CrAl2B2 (Imm2)

The starting structure is that of CrB4 (Immm), with half of the B replaced by Al in one ordered arrangement.

The geometry is from PBEsol (GPAW, 550 eV cutoff) under symmetry constraints. Values from the machine-learned potential PET-OMat-S follow a separate relaxation.

Computing times, on virtual CPUs of a shared server
Method | k-points | One run
PBEsol (GPAW) | 13×13×13 | 4.8 min on 2 CPUs
r2SCAN (GPAW) | 13×13×13 | 8.8 min on 4 CPUs
PET-OMat-S | n/a | under 1 s on 1 CPU
One run is the wall time to compute the 5-atom cell from scratch, at fixed geometry with those k-points, plus any analysis of its bands, orbitals and charges, which differs between methods.

A machine-learned potential finds that this structure, once disturbed, distorts and gains at least 47 meV per atom. The properties listed below are for a state with no moment on Cr.

{"space_group": "Imm2 (No. 44)", "abc_angstrom": [3.053, 7.29, 5.132], "angles": [90, 90, 90], "sites": [["B", "4d", 0, 0.3853, 0.2275], ["Al", "4d", 0, 0.323, 0.7922], ["Cr", "2a", 0, 0, 0.9604]]}

Property | PBEsol | PET-OMat-S
Formation energy (eV/atom) | 0.090 | 0.089
Volume per atom (Å³) | 11.42 | 11.63

It has no band gap in PBEsol.

At 0 K, PET-OMat-S finds it unstable against strain. In PBEsol it is unstable against its elements.